Crystal record: Mo4Cu3Pt (Cmm2)

This crystal was derived from Mo4Ir3Pt (Cmm2; itself made from MoIr by substitution) by replacing Ir by Cu.

Method
Structure relaxed by r2SCAN in a DFT program. Relaxed separately: PBEsol and the machine-learned potential PET-OMat-S.

Computing times, on virtual CPUs of a shared Intel Xeon server
Method | k-points | One run
r2SCAN | 8×8×8 | 4.1 min on 1 CPU
PBEsol | 8×8×8 | 2.6 min on 1 CPU
r2SCAN+SOC | 8×8×8 | 3.1 min on 4 CPUs
PET-OMat-S | n/a | under 1 s on 1 CPU
One run is the wall time to compute the 8-atom cell from scratch, at fixed geometry with those k-points, plus any analysis of its bands, orbitals and charges, which differs between methods.

A machine-learned potential finds that this structure, once disturbed, distorts and gains at least 41 meV per atom. The density of states is a broadened average over interpolated bands, and can be 20% or more from the value at the Fermi level itself.

Structure
The crystal is orthorhombic (Cmm2). Its primitive cell in JSON:
{"lattice_angstrom": [[2.6417, -4.395, 0.0], [2.6417, 4.395, 0.0], [0.0, 0.0, 4.8336]], "species": ["Mo", "Mo", "Mo", "Mo", "Cu", "Cu", "Cu", "Pt"], "fractional": [[0.7446, 0.7446, 0.1569], [0.5, 0.0, 0.8482], [0.2554, 0.2554, 0.1569], [0.0, 0.5, 0.8482], [0.7491, 0.2509, 0.3507], [0.5, 0.5, 0.6467], [0.2509, 0.7491, 0.3507], [0.0, 0.0, 0.6417]]}

Properties
Method | Formation energy (eV/atom) | Volume per atom (Å³) | Density of states at E_F (states/eV per atom)
r2SCAN | 0.091 | 14.03 | 0.61
PBEsol | 0.077 | 13.79 | 0.67
PET-OMat-S | 0.088 | 14.27 | n/a

It has no band gap in r2SCAN, and the states at the Fermi level are mainly Mo d.

Stability
At 0 K, PBEsol finds it unstable against strain. In r2SCAN it is unstable against its elements.